Computed properties of SnPt4S3Se7 (P3m1)

The starting structure is that of PtSe2 (P-3m1), with 1/5 of the Pt replaced by Sn and 3/10 of the Se replaced by S in one ordered arrangement.

Method
Our DFT code relaxed the cell in r2SCAN+rVV10, with our DFT code's soft PAW datasets, plane waves to 500 eV, Gaussian smearing of 0.1 eV. That geometry also served for the hybrid HSE06 (our DFT code). A copy was also relaxed with rVV10 (our DFT code).

Computing times, on virtual CPUs of a shared AMD EPYC server
Method | k-points | One run
r2SCAN+rVV10 (our DFT code) | 9×9×1 | 48 s on 2 CPUs
rVV10 (our DFT code) | 9×9×1 | 48 s on 1 CPU
r2SCAN (our DFT code) | 9×9×1 | 59 s on 1 CPU
HSE06 (our DFT code) | 5×5×1 | 84 s on 2 CPUs
HSE12s (VASP) | 5×5×1 | not given
One run is the wall time to compute the 15-atom cell from scratch, at fixed geometry with those k-points, plus any analysis of its bands, orbitals and charges, which differs between methods.

Spin-orbit coupling is left out of the properties listed below, though the crystal holds Pt. The formation energy's elemental references include the S8 molecule. The density of states is a broadened average over interpolated bands, and can be 20% or more from the value at the Fermi level itself.

Structure
The crystal is trigonal (P3m1). Its primitive cell in extended XYZ format, in Å:
15
Lattice="3.6909 0 0 -1.8455 3.1964 0 0 0 27.1117" pbc="T T T"
S 0 2.131 1.14
S 0 2.131 6.184
S 0 2.131 23.221
Se 1.845 1.065 3.711
Se 1.845 1.065 9.072
Se 1.845 1.065 15.322
Se 0 2.131 12.313
Se 1.845 1.065 20.743
Se 0 2.131 17.961
Se 1.845 1.065 25.779
Sn 0 0 10.684
Pt 0 0 27.074
Pt 0 0 5
Pt 0 0 16.647
Pt 0 0 22.043

Stability
At 0 K, r2SCAN+rVV10 finds no imaginary vibration at the zone centre.

Properties
Property | Method and value
Band gap (eV) | r2SCAN+rVV10 gives 0.29, HSE06 gives 0.57, rVV10 gives 0.00
Formation energy (eV/atom) | r2SCAN+rVV10 gives −0.447, rVV10 gives −0.360
Volume per atom (Å³) | r2SCAN+rVV10 gives 21.32, rVV10 gives 21.88
Bulk modulus (GPa) | rVV10 gives 50
Density of states within 0.4 eV of E_F (states/eV per atom) | rVV10 gives 0.24

The tight-binding model GFN1-xTB disagrees on the volume per atom, giving 17.95 Å³.